Computed properties of AlAgZn (P-6m2)

This crystal was derived from MgAgZn (P-6m2) by replacing Mg by Al.

Method
r2SCAN: meta-GGA DFT (our DFT code), gave the structure
HSE06: hybrid DFT (our DFT code), relaxed for itself
PBEsol: plane-wave DFT (our DFT code), relaxed for itself
RPA@r2SCAN: random-phase approximation (VASP), at the r2SCAN geometry

Computing times, on virtual CPUs of a shared AMD EPYC server
Method | k-points | One run
r2SCAN (our DFT code) | 10×10×13 | 26 s on 1 CPU
PBEsol (our DFT code) | 10×10×13 | 21 s on 1 CPU
LAK (VASP) | 10×10×13 | not given
HSE06 (our DFT code) | 8×8×11 | 52 s on 2 CPUs
RPA@r2SCAN (VASP) | n/a | not given
One run is the wall time to compute the 3-atom cell from scratch, at fixed geometry with those k-points, plus any analysis of its bands, orbitals and charges, which differs between methods. The RPA's time for a cell covers about twenty starts of its program, on the primitive cell and several k-meshes, which count as one run.

A machine-learned potential finds that this structure, once disturbed, distorts and gains at least 109 meV per atom. The RPA's numerical error is about 5 meV per atom in a crystal with a clear gap and 15 in one without, or at times three times that, so it doesn't resolve smaller differences. The Fermi velocity is from interpolated bands, which at times puts it 10 to 20% too low. HSE06 tends to make a metal's bands too wide and its moments too large, so a GGA is often nearer to measurement. The density of states is a broadened average over interpolated bands, and can be 20% or more from the value at the Fermi level itself.

Structure
The crystal is hexagonal, P-6m2 (No. 187), with a = 4.477 Å, c = 2.801 Å. Its sites are Al 1a (0, 0, 0); Zn 1f (2/3, 1/3, 1/2); Ag 1d (1/3, 2/3, 1/2).

Properties
Formation energy (eV/atom): r2SCAN gives 0.126, HSE06 gives 0.109, PBEsol gives 0.076, RPA@r2SCAN gives 0.108
Volume per atom (Å³): r2SCAN gives 16.20, HSE06 gives 16.85, PBEsol gives 16.03
Density of states at E_F (states/eV per atom): r2SCAN gives 0.37, HSE06 gives 0.33, PBEsol gives 0.40
Highest phonon at Γ (cm⁻¹): r2SCAN gives 187, HSE06 gives 164, PBEsol gives 186
Mean Fermi velocity (10⁵ m/s): r2SCAN gives 8.5, HSE06 gives 10.3, PBEsol gives 8.5

It has no band gap in r2SCAN. It has none in HSE06 either.

Stability
At 0 K, r2SCAN finds it unstable, with imaginary vibration at the zone centre (down to 39i cm⁻¹). In r2SCAN it is unstable against its elements.